Relaxed structures: Ga3N2Sb

Biaxial strain was applied to Ga3N2Sb in the (0001) plane. Positive strain is tensile. Indices refer to the conventional cell of the ordered crystal (P3m1). The atoms and the rest of the lattice relaxed, so that the only stress is the imposed one.

Ga3N2Sb (P3m1), unstable to distortion according to a learned potential, relaxed in r2SCAN+rVV10 (VASP):
{"group": "P3m1", "cell": {"a": 3.158, "c": 11.431}, "sites": [["Ga", "1a", 0, 0, 0.8812], ["Ga", "1b", "1/3", "2/3", 0.3419], ["Ga", "1c", "2/3", "1/3", 0.1117], ["N", "1a", 0, 0, 0.055], ["N", "1c", "2/3", "1/3", 0.282], ["Sb", "1b", "1/3", "2/3", 0.5782]]}

Ga3N2Sb (P3m1), unstable to distortion according to a learned potential, relaxed in rev-vdW-DF2 (VASP):
{"group": "P3m1", "cell": {"a": 3.188, "c": 11.333}, "sites": [["Ga", "1a", 0, 0, 0.8753], ["Ga", "1b", "1/3", "2/3", 0.3437], ["Ga", "1c", "2/3", "1/3", 0.1102], ["N", "1a", 0, 0, 0.0532], ["N", "1c", "2/3", "1/3", 0.2833], ["Sb", "1b", "1/3", "2/3", 0.5841]]}

Ga3N2Sb (P3m1), +0.75% biaxial strain in the (0001) plane, relaxed in r2SCAN+rVV10 (VASP):
{"group": "P3m1", "cell": {"a": 3.182, "c": 11.393}, "sites": [["Ga", "1a", 0, 0, 0.8808], ["Ga", "1b", "1/3", "2/3", 0.3417], ["Ga", "1c", "2/3", "1/3", 0.1113], ["N", "1a", 0, 0, 0.0553], ["N", "1c", "2/3", "1/3", 0.2822], ["Sb", "1b", "1/3", "2/3", 0.5786]]}

Ga3N2Sb (P3m1), +0.75% biaxial strain in the (0001) plane, relaxed in rev-vdW-DF2 (VASP):
{"group": "P3m1", "cell": {"a": 3.211, "c": 11.307}, "sites": [["Ga", "1a", 0, 0, 0.8752], ["Ga", "1b", "1/3", "2/3", 0.3433], ["Ga", "1c", "2/3", "1/3", 0.11], ["N", "1a", 0, 0, 0.0537], ["N", "1c", "2/3", "1/3", 0.2835], ["Sb", "1b", "1/3", "2/3", 0.5843]]}

Ga3N2Sb (P3m1), +1.5% biaxial strain in the (0001) plane, relaxed in r2SCAN+rVV10 (VASP):
{"group": "P3m1", "cell": {"a": 3.205, "c": 11.346}, "sites": [["Ga", "1a", 0, 0, 0.8801], ["Ga", "1b", "1/3", "2/3", 0.3415], ["Ga", "1c", "2/3", "1/3", 0.1109], ["N", "1a", 0, 0, 0.0554], ["N", "1c", "2/3", "1/3", 0.2826], ["Sb", "1b", "1/3", "2/3", 0.5795]]}

Ga3N2Sb (P3m1), +1.5% biaxial strain in the (0001) plane, relaxed in rev-vdW-DF2 (VASP):
{"group": "P3m1", "cell": {"a": 3.235, "c": 11.288}, "sites": [["Ga", "1a", 0, 0, 0.8753], ["Ga", "1b", "1/3", "2/3", 0.3428], ["Ga", "1c", "2/3", "1/3", 0.1098], ["N", "1a", 0, 0, 0.0542], ["N", "1c", "2/3", "1/3", 0.2837], ["Sb", "1b", "1/3", "2/3", 0.5843]]}

Ga3N2Sb (P3m1), +2.25% biaxial strain in the (0001) plane, relaxed in r2SCAN+rVV10 (VASP):
{"group": "P3m1", "cell": {"a": 3.229, "c": 11.309}, "sites": [["Ga", "1a", 0, 0, 0.8798], ["Ga", "1b", "1/3", "2/3", 0.3412], ["Ga", "1c", "2/3", "1/3", 0.1106], ["N", "1a", 0, 0, 0.0557], ["N", "1c", "2/3", "1/3", 0.2828], ["Sb", "1b", "1/3", "2/3", 0.58]]}

Ga3N2Sb (P3m1), +2.25% biaxial strain in the (0001) plane, relaxed in rev-vdW-DF2 (VASP):
{"group": "P3m1", "cell": {"a": 3.259, "c": 11.268}, "sites": [["Ga", "1a", 0, 0, 0.8754], ["Ga", "1b", "1/3", "2/3", 0.3424], ["Ga", "1c", "2/3", "1/3", 0.1096], ["N", "1a", 0, 0, 0.0546], ["N", "1c", "2/3", "1/3", 0.2838], ["Sb", "1b", "1/3", "2/3", 0.5843]]}

Ga3N2Sb (P3m1), +2.25% biaxial strain in the (0001) plane, other dimensions held, relaxed in r2SCAN+rVV10 (VASP):
{"group": "P3m1", "cell": {"a": 3.229, "c": 11.431}, "sites": [["Ga", "1a", 0, 0, 0.8826], ["Ga", "1b", "1/3", "2/3", 0.3401], ["Ga", "1c", "2/3", "1/3", 0.1116], ["N", "1a", 0, 0, 0.0569], ["N", "1c", "2/3", "1/3", 0.2821], ["Sb", "1b", "1/3", "2/3", 0.5766]]}

Ga3N2Sb (P3m1), +2.25% biaxial strain in the (0001) plane, other dimensions held, relaxed in rev-vdW-DF2 (VASP):
{"group": "P3m1", "cell": {"a": 3.259, "c": 11.323}, "sites": [["Ga", "1a", 0, 0, 0.8767], ["Ga", "1b", "1/3", "2/3", 0.3419], ["Ga", "1c", "2/3", "1/3", 0.11], ["N", "1a", 0, 0, 0.0551], ["N", "1c", "2/3", "1/3", 0.2835], ["Sb", "1b", "1/3", "2/3", 0.5828]]}
